Relaxed structures: TiNbW2Al12

One point defect at a time was put into TiNbW2Al12: Ti-on-Al antisite (site 4 of 6); W vacancy; Nb-on-W antisite. The perfect cell has 32 atoms. Its lattice was held, and the atoms relaxed.

A neutral Ti-on-Al antisite (site 4 of 6) in TiNbW2Al12 (Pmmm), 32-atom cell, relaxed in r2SCAN:
32
Lattice="7.6066 0 0 0 0 7.6232 -3.8033 -8.3962 0" pbc="T T T"
Al -1.873 -8.395 0
Al 1.873 -8.395 0
Al 0 -6.298 0
Al 3.803 -6.276 0
Nb 1.894 -4.17 0
Nb 5.713 -4.17 0
Al 0 -2.063 0
Al 3.803 -2.096 0
W 3.803 -8.378 1.804
Al -1.891 -6.309 1.899
Al 1.891 -6.309 1.899
Al 0 -4.203 1.917
Al 1.912 -2.077 1.908
Al 5.694 -2.077 1.908
W 3.803 -0.004 1.879
Al 3.803 -4.25 1.964
Al -1.945 -8.375 3.812
Al 1.945 -8.375 3.812
Ti 3.803 -6.384 3.812
Al 0 -6.334 3.812
Ti -1.891 -4.216 3.812
Ti 1.891 -4.216 3.812
Al 0 -2.086 3.812
Al 3.803 -2.071 3.812
Al -1.891 -6.309 5.724
Al 1.891 -6.309 5.724
Al 3.803 -4.25 5.659
Al 0 -4.203 5.706
Al 1.912 -2.077 5.715
Al 5.694 -2.077 5.715
W 3.803 -0.004 5.744
W 3.803 -8.378 5.819

A neutral Ti-on-Al antisite (site 4 of 6) in TiNbW2Al12 (Pmmm), 32-atom cell, relaxed in PBEsol:
32
Lattice="7.5935 0 0 0 0 7.6125 -3.7968 -8.3928 0" pbc="T T T"
Al -1.871 -8.387 0
Al 1.871 -8.387 0
Al 0 -6.293 0
Al 3.797 -6.271 0
Nb 1.89 -4.168 0
Nb 5.703 -4.168 0
Al 0 -2.063 0
Al 3.797 -2.096 0
W 3.797 -8.371 1.806
Al -1.891 -6.305 1.9
Al 1.891 -6.305 1.9
Al 0 -4.202 1.916
Al 1.911 -2.077 1.906
Al 5.683 -2.077 1.906
W 3.797 -0.003 1.876
Al 3.797 -4.25 1.964
Al -1.941 -8.371 3.806
Al 1.941 -8.371 3.806
Ti 3.797 -6.387 3.806
Al 0 -6.333 3.806
Ti -1.89 -4.217 3.806
Ti 1.89 -4.217 3.806
Al 0 -2.09 3.806
Al 3.797 -2.071 3.806
Al 3.797 -4.25 5.648
Al -1.891 -6.305 5.713
Al 1.891 -6.305 5.713
Al 0 -4.202 5.696
Al 1.911 -2.077 5.707
Al 5.683 -2.077 5.707
W 3.797 -0.003 5.736
W 3.797 -8.371 5.806

A neutral W vacancy in TiNbW2Al12 (Pmmm), 32-atom cell, relaxed in r2SCAN:
{"group": "Cmm2", "cell": {"a": 7.607, "b": 16.792, "c": 7.623}, "sites": [["Al", "4d", 0.2399, 0, 0.9912], ["Al", "4d", 0.2417, 0, 0.5084], ["Al", "4e", 0, 0.1239, 0.0019], ["Al", "4e", 0, 0.1248, 0.4981], ["Al", "4e", 0, 0.2479, 0.2532], ["Al", "4e", 0, 0.2493, 0.7464], ["Al", "4e", 0, 0.3759, 0.4987], ["Al", "4e", 0, 0.3771, 0.0008], ["Al", "8f", 0.2484, 0.3755, 0.7488], ["Al", "8f", 0.2488, 0.3764, 0.2509], ["Nb", "4c", 0.25, 0.25, 0.9992], ["Ti", "4c", 0.25, 0.25, 0.5004], ["W", "2a", 0, 0, 0.2508], ["W", "2b", 0, 0.5, 0.2484], ["W", "2b", 0, 0.5, 0.7512]]}

A neutral W vacancy in TiNbW2Al12 (Pmmm), 32-atom cell, relaxed in PBEsol:
{"group": "Cmm2", "cell": {"a": 7.594, "b": 16.786, "c": 7.613}, "sites": [["Al", "4d", 0.2389, 0, 0.9902], ["Al", "4d", 0.2409, 0, 0.5093], ["Al", "4e", 0, 0.1242, 0.0019], ["Al", "4e", 0, 0.1251, 0.4981], ["Al", "4e", 0, 0.2481, 0.2532], ["Al", "4e", 0, 0.2497, 0.7463], ["Al", "4e", 0, 0.3759, 0.4985], ["Al", "4e", 0, 0.3771, 0.001], ["Al", "8f", 0.2485, 0.3753, 0.7489], ["Al", "8f", 0.2487, 0.3764, 0.2508], ["Nb", "4c", 0.25, 0.25, 0.9991], ["Ti", "4c", 0.25, 0.25, 0.5004], ["W", "2a", 0, 0, 0.2509], ["W", "2b", 0, 0.5, 0.248], ["W", "2b", 0, 0.5, 0.7517]]}

A neutral Nb-on-W antisite in TiNbW2Al12 (Pmmm), 32-atom cell, relaxed in r2SCAN:
{"group": "Cmm2", "cell": {"a": 7.607, "b": 16.792, "c": 7.623}, "sites": [["Al", "4d", 0.2475, 0.5, 0.4987], ["Al", "4d", 0.2498, 0.5, 0.0011], ["Al", "4e", 0, 0.1244, 0.001], ["Al", "4e", 0, 0.1252, 0.4989], ["Al", "4e", 0, 0.2493, 0.254], ["Al", "4e", 0, 0.2495, 0.7463], ["Al", "4e", 0, 0.3744, 0.4996], ["Al", "4e", 0, 0.3753, 0.0003], ["Al", "8f", 0.2489, 0.3751, 0.7489], ["Al", "8f", 0.2497, 0.3749, 0.2512], ["Nb", "2a", 0, 0, 0.7508], ["Nb", "4c", 0.25, 0.25, 0.0009], ["Ti", "4c", 0.25, 0.25, 0.4993], ["W", "2a", 0, 0, 0.2484], ["W", "2b", 0, 0.5, 0.2459], ["W", "2b", 0, 0.5, 0.7544]]}

A neutral Nb-on-W antisite in TiNbW2Al12 (Pmmm), 32-atom cell, relaxed in PBEsol:
{"group": "Cmm2", "cell": {"a": 7.594, "b": 16.786, "c": 7.613}, "sites": [["Al", "4d", 0.2472, 0.5, 0.4987], ["Al", "4d", 0.2499, 0.5, 0.001], ["Al", "4e", 0, 0.1245, 0.0009], ["Al", "4e", 0, 0.1252, 0.4989], ["Al", "4e", 0, 0.2493, 0.2541], ["Al", "4e", 0, 0.2496, 0.7462], ["Al", "4e", 0, 0.3745, 0.4997], ["Al", "4e", 0, 0.3752, 0.0004], ["Al", "8f", 0.249, 0.375, 0.7491], ["Al", "8f", 0.2497, 0.3749, 0.251], ["Nb", "2a", 0, 0, 0.751], ["Nb", "4c", 0.25, 0.25, 0.0009], ["Ti", "4c", 0.25, 0.25, 0.4993], ["W", "2a", 0, 0, 0.2481], ["W", "2b", 0, 0.5, 0.2455], ["W", "2b", 0, 0.5, 0.7548]]}
